Relaxed structures: PtCuAl6

The amount of Au in PtCuAl6 was varied, by putting it in place of one Pt atom in cells of 48 and 32 atoms. In each cell the atoms and the lattice relaxed.

PtCuAl6 (Pmmm), relaxed in HSE06:
{"group": "Pmmm", "cell": {"a": 2.787, "b": 5.64, "c": 7.74}, "sites": [["Al", "1c", 0, 0, 0.5], ["Al", "1g", 0, 0.5, 0.5], ["Al", "4v", 0.5, 0.2473, 0.2253], ["Cu", "1a", 0, 0, 0], ["Pt", "1e", 0, 0.5, 0]]}

Au substituting for Pt in PtCuAl6 (Pmmm), 16.7% Au, relaxed in r2SCAN (doubtful: the k-mesh, or the interpolation on it, may be too coarse):
{"group": "Fmmm", "cell": {"a": 11.208, "b": 15.374, "c": 16.767}, "sites": [["Al", "8e", 0.25, 0.25, 0], ["Al", "8h", 0, 0.2491, 0], ["Al", "16j", 0.25, 0.25, 0.1671], ["Al", "16m", 0, 0.2494, 0.3329], ["Al", "32p", 0.1266, 0.1136, 0.4168], ["Al", "32p", 0.1271, 0.1128, 0.2504], ["Al", "32p", 0.1291, 0.1155, 0.0846], ["Au", "4a", 0, 0, 0], ["Cu", "8g", 0.2488, 0, 0.5], ["Cu", "16n", 0.2495, 0, 0.166], ["Pt", "4b", 0, 0, 0.5], ["Pt", "8i", 0, 0, 0.1667], ["Pt", "8i", 0, 0, 0.3338]]}

Au substituting for Pt in PtCuAl6 (Pmmm), 16.7% Au, relaxed in PBEsol (doubtful: the k-mesh, or the interpolation on it, may be too coarse):
{"group": "Fmmm", "cell": {"a": 11.256, "b": 15.371, "c": 16.775}, "sites": [["Al", "8e", 0.25, 0.25, 0], ["Al", "8h", 0, 0.249, 0], ["Al", "16j", 0.25, 0.25, 0.1672], ["Al", "16m", 0, 0.2494, 0.3329], ["Al", "32p", 0.1268, 0.1126, 0.4168], ["Al", "32p", 0.1273, 0.1118, 0.2504], ["Al", "32p", 0.1294, 0.1145, 0.0846], ["Au", "4a", 0, 0, 0], ["Cu", "8g", 0.2486, 0, 0.5], ["Cu", "16n", 0.2495, 0, 0.166], ["Pt", "4b", 0, 0, 0.5], ["Pt", "8i", 0, 0, 0.1667], ["Pt", "8i", 0, 0, 0.3338]]}

Au substituting for Pt in PtCuAl6 (Pmmm), 16.7% Au, relaxed in HSE06:
{"group": "Fmmm", "cell": {"a": 11.303, "b": 15.496, "c": 16.766}, "sites": [["Al", "8e", 0.25, 0.25, 0], ["Al", "8h", 0, 0.2491, 0], ["Al", "16j", 0.25, 0.25, 0.1672], ["Al", "16m", 0, 0.2492, 0.3329], ["Al", "32p", 0.126, 0.113, 0.4168], ["Al", "32p", 0.1265, 0.1122, 0.2504], ["Al", "32p", 0.1287, 0.1152, 0.0847], ["Au", "4a", 0, 0, 0], ["Cu", "8g", 0.2488, 0, 0.5], ["Cu", "16n", 0.2493, 0, 0.1661], ["Pt", "4b", 0, 0, 0.5], ["Pt", "8i", 0, 0, 0.1667], ["Pt", "8i", 0, 0, 0.3339]]}

Au substituting for Pt in PtCuAl6 (Pmmm), 25% Au, relaxed in r2SCAN (doubtful: the k-mesh, or the interpolation on it, may be too coarse):
{"group": "Fmmm", "cell": {"a": 11.087, "b": 11.316, "c": 15.37}, "sites": [["Al", "8c", 0, 0.25, 0.25], ["Al", "8d", 0.25, 0, 0.25], ["Al", "8f", 0.25, 0.25, 0.25], ["Al", "8i", 0, 0, 0.2486], ["Al", "32p", 0.1261, 0.1245, 0.386], ["Al", "32p", 0.1285, 0.1273, 0.1154], ["Au", "4a", 0, 0, 0], ["Cu", "8e", 0.25, 0.25, 0], ["Cu", "8g", 0.2486, 0, 0.5], ["Pt", "4b", 0, 0, 0.5], ["Pt", "8h", 0, 0.2491, 0.5]]}

Au substituting for Pt in PtCuAl6 (Pmmm), 25% Au, relaxed in PBEsol (doubtful: the k-mesh, or the interpolation on it, may be too coarse):
{"group": "Fmmm", "cell": {"a": 11.09, "b": 11.383, "c": 15.353}, "sites": [["Al", "8c", 0, 0.25, 0.25], ["Al", "8d", 0.25, 0, 0.25], ["Al", "8f", 0.25, 0.25, 0.25], ["Al", "8i", 0, 0, 0.2484], ["Al", "32p", 0.1261, 0.1245, 0.3869], ["Al", "32p", 0.1285, 0.1274, 0.1143], ["Au", "4a", 0, 0, 0], ["Cu", "8e", 0.25, 0.25, 0], ["Cu", "8g", 0.2486, 0, 0.5], ["Pt", "4b", 0, 0, 0.5], ["Pt", "8h", 0, 0.2488, 0.5]]}

Au substituting for Pt in PtCuAl6 (Pmmm), 25% Au, relaxed in HSE06 (doubtful: the k-mesh, or the interpolation on it, may be too coarse):
{"group": "Fmmm", "cell": {"a": 11.111, "b": 11.405, "c": 15.473}, "sites": [["Al", "8c", 0, 0.25, 0.25], ["Al", "8d", 0.25, 0, 0.25], ["Al", "8f", 0.25, 0.25, 0.25], ["Al", "8i", 0, 0, 0.2484], ["Al", "32p", 0.1254, 0.1244, 0.3867], ["Al", "32p", 0.1279, 0.1276, 0.115], ["Au", "4a", 0, 0, 0], ["Cu", "8e", 0.25, 0.25, 0], ["Cu", "8g", 0.2488, 0, 0.5], ["Pt", "4b", 0, 0, 0.5], ["Pt", "8h", 0, 0.2489, 0.5]]}
